PbSnAsF (Amm2)

This crystal was modelled from PbSnPF (Amm2; itself made from PbS by substitution) by replacing P by As.

The geometry is from rev-vdW-DF2 (VASP, 520 eV cutoff) under symmetry constraints.

Computing times, on virtual CPUs of a shared server
Method | k-points | One run
rev-vdW-DF2 (VASP) | 9×10×10 | 2.8 min on 6 CPUs
SCAN (VASP) | 9×10×10 | 9.3 min on 2 CPUs
One run is the wall time to compute the 4-atom cell from scratch, at fixed geometry with those k-points, plus any analysis of its bands, orbitals and charges, which differs between methods.

A machine-learned potential finds that this structure, once disturbed, distorts and gains at least 75 meV per atom. The density of states is a broadened average over interpolated bands, and can be 20% or more from the value at the Fermi level itself. The Fermi velocity is from interpolated bands, which at times puts it 10 to 20% too low.

data_PbSnAsF
_symmetry_space_group_name_H-M 'Amm2'
_symmetry_Int_Tables_number 38
_cell_length_a 3.787
_cell_length_b 3.803
_cell_length_c 13.594
_cell_angle_alpha 90
_cell_angle_beta 90
_cell_angle_gamma 90
loop_
_atom_site_label
_atom_site_fract_x
_atom_site_fract_y
_atom_site_fract_z
F1 0 0 0.6307
As1 0.5 0 0.3268
Sn1 0.5 0 0.1312
Pb1 0 0 0.9112

Method | Formation energy (eV/atom) | Volume per atom (Å³) | Density of states at E_F (states/eV per atom) | Mean Fermi velocity (10⁵ m/s)
rev-vdW-DF2 | −0.675 | 24.47 | 0.35 | 5.2

It has no band gap in rev-vdW-DF2, and the states at the Fermi level are mainly As p, Sn p and Pb p. Local-orbital LDA in the program CP2K disagrees on the volume per atom, giving 22.44 Å³.